Relaxed structures: LaGaO3

In LaGaO3, one La atom in 6 was replaced by Na, Nb or W. All runs used one cell of 30 atoms, in which the atoms and the lattice relaxed.

Na substituting for La in LaGaO3 (R-3c), 1 in 6, spin-polarized, relaxed in r2SCAN:
{"group": "P321", "cell": {"a": 5.523, "c": 13.31}, "sites": [["Ga", "2c", 0, 0, 0.2538], ["Ga", "2d", "1/3", "2/3", 0.4157], ["Ga", "2d", "1/3", "2/3", 0.9158], ["La", "1a", 0, 0, 0], ["La", "2d", "1/3", "2/3", 0.1682], ["La", "2d", "1/3", "2/3", 0.6609], ["Na", "1b", 0, 0, 0.5], ["O", "3e", 0, 0.5583, 0], ["O", "3f", 0, 0.4536, 0.5], ["O", "6g", 0.1081, 0.3315, 0.8342], ["O", "6g", 0.1112, 0.7682, 0.3282]]}

Na substituting for La in LaGaO3 (R-3c), 1 in 6, spin-polarized, relaxed in PBEsol:
{"group": "P321", "cell": {"a": 5.519, "c": 13.217}, "sites": [["Ga", "2c", 0, 0, 0.254], ["Ga", "2d", "1/3", "2/3", 0.417], ["Ga", "2d", "1/3", "2/3", 0.9157], ["La", "1a", 0, 0, 0], ["La", "2d", "1/3", "2/3", 0.1687], ["La", "2d", "1/3", "2/3", 0.659], ["Na", "1b", 0, 0, 0.5], ["O", "3e", 0, 0.5627, 0], ["O", "3f", 0, 0.4428, 0.5], ["O", "6g", 0.1032, 0.3305, 0.8348], ["O", "6g", 0.1062, 0.761, 0.3269]]}

Na substituting for La in LaGaO3 (R-3c), 1 in 6, spin-polarized, relaxed in r2SCAN+D3(BJ)-ATM:
{"group": "P321", "cell": {"a": 5.512, "c": 13.277}, "sites": [["Ga", "2c", 0, 0, 0.2539], ["Ga", "2d", "1/3", "2/3", 0.4159], ["Ga", "2d", "1/3", "2/3", 0.9158], ["La", "1a", 0, 0, 0], ["La", "2d", "1/3", "2/3", 0.1682], ["La", "2d", "1/3", "2/3", 0.6609], ["Na", "1b", 0, 0, 0.5], ["O", "3e", 0, 0.5578, 0], ["O", "3f", 0, 0.4527, 0.5], ["O", "6g", 0.1086, 0.3314, 0.8342], ["O", "6g", 0.1116, 0.7686, 0.3283]]}

Nb substituting for La in LaGaO3 (R-3c), 1 in 6, spin-polarized, relaxed in r2SCAN:
30
Lattice="-2.7244 4.7511 0.0067 2.7455 4.7633 -0.0486 0.134 0.0587 -13.4037" pbc="T T T"
Ga -2.482 4.846 -13.377
O -1.183 3.636 -12.449
La 0.253 6.412 -12.282
O 1.582 4.327 -12.153
O 0.587 1.58 -12.052
Ga 0.2 3.255 -11.129
Nb 0.099 0.178 -10.312
O -0.466 4.883 -10.242
O 1.678 6.735 -10.053
O 1.733 3.053 -9.919
Ga -0.059 6.334 -8.933
O -1.807 5.618 -8.225
La -0.101 3.133 -7.872
O 0.952 5.218 -7.689
O 0.19 7.715 -7.572
Ga 2.675 4.757 -6.84
O -0.154 1.726 -5.779
O -1.178 4.317 -5.591
La 0.051 6.368 -5.564
O 1.62 3.896 -5.404
Ga 0.046 3.209 -4.513
O 1.271 7.318 -3.458
O -1.492 6.84 -3.364
La 0.058 9.521 -3.423
O 0.283 4.695 -3.202
Ga 0.052 6.377 -2.232
La 0.058 3.215 -1.182
O -0.231 8.068 -1.244
O -1.13 5.437 -1
O 1.579 5.913 -1.04

Nb substituting for La in LaGaO3 (R-3c), 1 in 6, spin-polarized, relaxed in PBEsol:
30
Lattice="-2.7198 4.7444 0.0058 2.735 4.7532 -0.058 0.1547 0.0732 -13.3795" pbc="T T T"
Ga -2.432 4.853 -13.337
O -1.107 3.585 -12.525
La 0.294 6.41 -12.252
O 1.595 4.321 -12.155
O 0.625 1.505 -11.922
Ga 0.233 3.251 -11.15
Nb 0.046 0.195 -10.217
O -0.498 4.755 -10.184
O 1.667 6.679 -10.04
O -0.857 7.805 -9.963
Ga -0.077 6.303 -8.92
O -1.851 5.64 -8.253
La -0.157 3.142 -7.891
O 0.926 5.193 -7.675
O 0.179 7.704 -7.548
Ga 2.659 4.765 -6.818
O -0.16 1.773 -5.818
O -1.165 4.358 -5.595
La 0.053 6.386 -5.542
O 1.645 3.922 -5.359
Ga 0.049 3.226 -4.521
O 1.265 7.314 -3.488
O -1.492 6.826 -3.376
La -2.676 4.767 -3.345
O 0.275 4.695 -3.182
Ga 0.062 6.389 -2.228
O -0.221 8.111 -1.309
La 0.073 3.231 -1.209
O -1.101 5.494 -0.952
O 1.602 5.933 -1.045

Nb substituting for La in LaGaO3 (R-3c), 1 in 6, spin-polarized, relaxed in r2SCAN+D3(BJ)-ATM:
30
Lattice="-2.7165 4.7402 0.006 2.7403 4.7539 -0.0487 0.1327 0.0598 -13.3747" pbc="T T T"
Ga -2.478 4.836 -13.35
O -1.188 3.632 -12.415
La 0.249 6.399 -12.254
O 1.572 4.311 -12.135
O 0.577 1.577 -12.025
Ga 0.196 3.248 -11.101
Nb 0.104 0.176 -10.295
O -0.459 4.882 -10.226
O 1.676 6.727 -10.028
O 1.727 3.049 -9.896
Ga -0.053 6.323 -8.915
O -1.799 5.599 -8.212
La -0.095 3.127 -7.853
O 0.953 5.21 -7.671
O 0.186 7.698 -7.555
Ga 2.672 4.748 -6.826
O -0.144 1.722 -5.769
O -1.175 4.304 -5.582
La 0.052 6.354 -5.553
O 1.615 3.893 -5.391
Ga 0.047 3.202 -4.502
O 1.271 7.295 -3.456
O -1.486 6.827 -3.355
La 0.061 9.501 -3.416
O 0.277 4.682 -3.192
Ga 0.054 6.364 -2.228
La 0.061 3.209 -1.174
O -0.223 8.053 -1.246
O -1.125 5.43 -0.993
O 1.577 5.901 -1.039

W substituting for La in LaGaO3 (R-3c), 1 in 6, spin-polarized, relaxed in r2SCAN:
30
Lattice="-2.7472 4.7583 0 2.7472 4.7583 0 0 0 -13.4622" pbc="T T T"
Ga 2.741 4.758 -13.332
O 0.387 1.675 -12.459
O -1.5 3.58 -12.459
O 1.094 4.262 -12.459
La -0.006 6.344 -12.351
Ga -0.006 3.172 -11.23
O -1.022 1.819 -10.094
O 1.673 2.969 -10.094
O -0.67 4.728 -10.094
W 2.741 4.758 -9.392
Ga -0.006 6.344 -9.119
La -0.006 3.172 -7.9
O 1.214 5.226 -7.949
O -1.585 5.847 -7.949
O 0.352 7.961 -7.949
Ga 2.741 4.758 -6.61
O -0.348 1.612 -5.673
O 1.516 3.656 -5.673
O -1.186 4.248 -5.673
La -0.006 6.344 -5.499
Ga -0.006 3.172 -4.481
O 0.315 4.78 -3.43
O -1.522 6.849 -3.43
O 1.188 7.405 -3.43
La 2.741 4.758 -3.194
Ga -0.006 6.344 -2.222
O -1.242 5.275 -1.165
O 1.538 5.809 -1.165
O -0.315 7.95 -1.165
La -0.006 3.172 -1.045

W substituting for La in LaGaO3 (R-3c), 1 in 6, spin-polarized, relaxed in PBEsol:
30
Lattice="-2.7432 4.7513 0 2.7432 4.7513 0 0 0 -13.3987" pbc="T T T"
Ga 2.737 4.751 -13.259
O 0.408 1.683 -12.412
O -1.499 3.551 -12.412
O 1.072 4.268 -12.412
La -0.006 6.335 -12.315
Ga -0.006 3.168 -11.173
O -0.999 1.785 -10.046
O 1.687 2.999 -10.046
O -0.707 4.718 -10.046
W 2.737 4.751 -9.313
Ga -0.006 6.335 -9.083
La -0.006 3.168 -7.872
O 1.203 5.212 -7.905
O -1.583 5.85 -7.905
O 0.362 7.944 -7.905
Ga 2.737 4.751 -6.566
O -0.371 1.616 -5.648
O 1.52 3.627 -5.648
O -1.167 4.259 -5.648
La -0.006 6.335 -5.478
Ga -0.006 3.168 -4.46
O 0.339 4.775 -3.414
O -1.53 6.816 -3.414
O 1.172 7.414 -3.414
La 2.737 4.751 -3.169
Ga -0.006 6.335 -2.215
O -1.233 5.25 -1.157
O 1.547 5.815 -1.157
O -0.333 7.94 -1.157
La -0.006 3.168 -1.044

W substituting for La in LaGaO3 (R-3c), 1 in 6, spin-polarized, relaxed in r2SCAN+D3(BJ)-ATM:
30
Lattice="-2.7417 4.7488 0 2.7417 4.7488 0 0 0 -13.4274" pbc="T T T"
Ga 2.735 4.749 -13.298
O 0.385 1.671 -12.425
O -1.497 3.575 -12.425
O 1.093 4.252 -12.425
La -0.006 6.332 -12.32
Ga -0.006 3.166 -11.201
O -1.02 1.817 -10.068
O 1.669 2.962 -10.068
O -0.668 4.718 -10.068
W 2.735 4.749 -9.371
Ga -0.006 6.332 -9.096
La -0.006 3.166 -7.879
O 1.211 5.218 -7.926
O -1.579 5.834 -7.926
O 0.349 7.943 -7.926
Ga 2.735 4.749 -6.595
O -0.345 1.609 -5.658
O 1.511 3.651 -5.658
O -1.185 4.238 -5.658
La -0.006 6.332 -5.49
Ga -0.006 3.166 -4.47
O 0.311 4.77 -3.42
O -1.518 6.837 -3.42
O 1.187 7.388 -3.42
La 2.735 4.749 -3.19
Ga -0.006 6.332 -2.216
O -1.241 5.266 -1.161
O 1.534 5.795 -1.161
O -0.312 7.934 -1.161
La -0.006 3.166 -1.045
